SnGeScSb3Te8 (Pm)

SnGeScSb3Te8 was derived from Ge2BiSb3Te8 (Pm; itself made from GeSb2Te4 by substitution) by replacing 50% of the Ge by Sn in an ordered pattern, then replacing Bi by Sc.

r2SCAN: meta-GGA DFT (VASP), gave the structure
PET-OMat-S: machine-learned potential, relaxed for itself

Computing times, on virtual CPUs of a shared server
Method | k-points | One run
r2SCAN (VASP) | 4×7×2 | 5 min on 8 CPUs
PET-OMat-S | n/a | under 1 s on 1 CPU
One run is the wall time to compute the 14-atom cell from scratch, at fixed geometry with those k-points, plus any analysis of its bands, orbitals and charges, which differs between methods.

Property | r2SCAN | PET-OMat-S
Formation energy (eV/atom) | −0.178 | −0.158
Volume per atom (Å³) | 32.11 | 32.35

It has no band gap in r2SCAN.

At 0 K, PET-OMat-S finds a vibration that is very soft or unstable.

The crystal is monoclinic (Pm). Its primitive cell in extended XYZ format, in Å:
14
Lattice="7.3911 0 -0.0345 0 4.2711 0 -2.5194 0 14.2538" pbc="T T T"
Sn 0.032 0 0.119
Ge 3.728 2.136 0.135
Sb -0.024 0 5.948
Sb 3.703 2.136 5.941
Sb 1.124 2.136 8.057
Te 2.448 0 3.957
Te 2.549 0 9.508
Te 0.071 0 12.911
Te 4.903 0 2.221
Te 6.059 2.136 4.248
Te -1.361 2.136 9.493
Te 3.555 2.136 12.8
Te 1.178 2.136 2.183
Sc 4.96 0 7.778

Sc has 3 Sb at 3.04 to 3.08 and 3 Te at 2.92 to 2.97 Å; Sn has 6 Te at 2.95 to 3.30 Å; Ge has 6 Te at 2.83 to 3.27 Å.